Relaxed structures: Ba3LaAg4

One point defect at a time was put into Ba3LaAg4: Ba-on-La antisite; La interstitial. The perfect cell has 32 atoms. Its lattice was held, and the atoms relaxed.

Ba3LaAg4 (P4/mmm), relaxed in r2SCAN+rVV10:
{"group": "P4/mmm", "cell": {"a": 3.958, "c": 16.032}, "sites": [["Ag", "2h", 0.5, 0.5, 0.1271], ["Ag", "2h", 0.5, 0.5, 0.4], ["Ba", "1a", 0, 0, 0], ["Ba", "2g", 0, 0, 0.2568], ["La", "1b", 0, 0, 0.5]]}

A neutral Ba-on-La antisite in Ba3LaAg4 (P4/mmm), 32-atom cell, relaxed in r2SCAN:
{"group": "I4/mmm", "cell": {"a": 7.999, "c": 32.332}, "sites": [["Ag", "16m", 0.2363, 0.2363, 0.448], ["Ag", "16m", 0.247, 0.247, 0.1866], ["Ba", "2a", 0, 0, 0], ["Ba", "4d", 0, 0.5, 0.25], ["Ba", "4e", 0, 0, 0.1205], ["Ba", "4e", 0, 0, 0.2497], ["Ba", "4e", 0, 0, 0.3764], ["Ba", "8g", 0, 0.5, 0.1219], ["La", "2b", 0, 0, 0.5], ["La", "4c", 0, 0.5, 0]]}

A neutral Ba-on-La antisite in Ba3LaAg4 (P4/mmm), 32-atom cell, relaxed in PBEsol:
{"group": "I4/mmm", "cell": {"a": 7.845, "c": 31.736}, "sites": [["Ag", "16m", 0.2363, 0.2363, 0.4476], ["Ag", "16m", 0.2448, 0.2448, 0.1866], ["Ba", "2a", 0, 0, 0], ["Ba", "4d", 0, 0.5, 0.25], ["Ba", "4e", 0, 0, 0.1201], ["Ba", "4e", 0, 0, 0.2505], ["Ba", "4e", 0, 0, 0.3759], ["Ba", "8g", 0, 0.5, 0.1222], ["La", "2b", 0, 0, 0.5], ["La", "4c", 0, 0.5, 0]]}

A neutral Ba-on-La antisite in Ba3LaAg4 (P4/mmm), 32-atom cell, relaxed in r2SCAN+rVV10:
{"group": "I4/mmm", "cell": {"a": 7.917, "c": 32.065}, "sites": [["Ag", "16m", 0.2364, 0.2364, 0.4474], ["Ag", "16m", 0.2461, 0.2461, 0.1866], ["Ba", "2a", 0, 0, 0], ["Ba", "4d", 0, 0.5, 0.25], ["Ba", "4e", 0, 0, 0.12], ["Ba", "4e", 0, 0, 0.25], ["Ba", "4e", 0, 0, 0.376], ["Ba", "8g", 0, 0.5, 0.1221], ["La", "2b", 0, 0, 0.5], ["La", "4c", 0, 0.5, 0]]}

A neutral La interstitial in Ba3LaAg4 (P4/mmm), 32-atom cell, relaxed in r2SCAN:
33
Lattice="0 7.9989 0 -7.9989 0 0 3.9994 3.9994 16.1662" pbc="T T T"
Ag -6.494 1.493 1.691
Ag -1.91 1.97 1.908
Ag -6.022 6.145 1.987
Ag -2.381 5.703 2.296
Ba -4.719 3.387 3.209
Ba -4.01 8.098 4.047
Ba -0.101 3.961 4.164
Ba -0.085 7.903 4.173
La -3.447 4.966 5.464
Ag -5.583 2.326 6.347
Ag -2.176 2.157 6.429
Ag -6.156 6.054 6.582
Ag -1.275 6.244 6.835
La 0.242 8.467 8.006
La -3.895 8.021 8.069
La 0.154 3.887 8.164
La -3.951 3.993 8.441
Ag -1.767 6.118 9.649
Ag 1.913 6.173 9.657
Ag -1.963 9.94 9.819
Ag 2.173 9.923 9.939
Ba -0.019 7.943 11.935
Ba -0.01 3.99 11.997
Ba -3.968 7.891 12
Ba -3.981 3.991 12.055
Ag 1.96 9.902 13.917
Ag 1.977 5.935 14.045
Ag -2.047 9.95 14.007
Ag -2.081 5.882 14.184
Ba -0.023 7.969 15.888
Ba 3.925 7.94 16.095
Ba 3.771 11.735 16.065
Ba -0.045 11.912 16.067

A neutral La interstitial in Ba3LaAg4 (P4/mmm), 32-atom cell, relaxed in PBEsol:
33
Lattice="0 7.8446 0 -7.8446 0 0 3.9223 3.9223 15.8679" pbc="T T T"
Ag -6.385 1.416 1.611
Ag -1.849 1.946 1.879
Ag -5.884 6.061 1.978
Ag -2.337 5.578 2.236
Ba -4.66 3.285 3.116
Ba -3.917 7.956 3.979
Ba -0.088 3.881 4.098
Ba -0.076 7.764 4.106
La -3.391 4.885 5.29
Ag -5.431 2.308 6.216
Ag -2.177 2.131 6.296
Ag -6.063 5.917 6.463
Ag -1.235 6.095 6.705
La -3.832 7.842 7.897
La 0.224 8.345 7.852
La 0.145 3.763 8.024
La -3.865 3.977 8.276
Ag -1.671 6.044 9.488
Ag 1.81 6.071 9.481
Ag -1.988 9.723 9.657
Ag 2.186 9.717 9.774
Ba -0.02 7.805 11.748
Ba -3.903 3.925 11.823
Ba -0.012 3.924 11.774
Ba -3.875 7.71 11.794
Ag 1.93 9.701 13.633
Ag 1.95 5.827 13.802
Ag -2.008 9.785 13.751
Ag -2.058 5.729 13.981
Ba -0.018 7.823 15.609
Ba 3.864 7.8 15.81
Ba 3.663 11.47 15.759
Ba -0.019 11.678 15.78

A neutral La interstitial in Ba3LaAg4 (P4/mmm), 32-atom cell, relaxed in r2SCAN+rVV10:
33
Lattice="0 7.9169 0 -7.9169 0 0 3.9584 3.9584 16.0325" pbc="T T T"
Ag -6.437 1.468 1.636
Ag -1.863 1.956 1.897
Ag -5.95 6.092 1.989
Ag -2.34 5.641 2.256
Ba -4.675 3.317 3.167
Ba -3.947 8.01 4.02
Ba -0.08 3.935 4.126
Ba -0.07 7.844 4.149
La -3.412 4.919 5.376
Ag -2.178 2.132 6.345
Ag -5.508 2.301 6.273
Ag -6.104 5.99 6.524
Ag -1.259 6.175 6.777
La 0.229 8.409 7.94
La -3.866 7.936 8.006
La 0.148 3.82 8.096
La -3.917 3.973 8.367
Ag -1.726 6.067 9.579
Ag 1.855 6.116 9.586
Ag -1.971 9.832 9.768
Ag 2.162 9.813 9.894
Ba -3.937 3.965 11.944
Ba -0.013 3.959 11.894
Ba -3.92 7.793 11.913
Ba -0.028 7.859 11.858
Ag 1.936 9.797 13.779
Ag 1.958 5.876 13.939
Ag -2.023 9.865 13.888
Ag -2.069 5.798 14.108
Ba -0.029 7.888 15.776
Ba 3.716 11.593 15.926
Ba -0.024 11.778 15.939
Ba 3.881 7.877 15.957
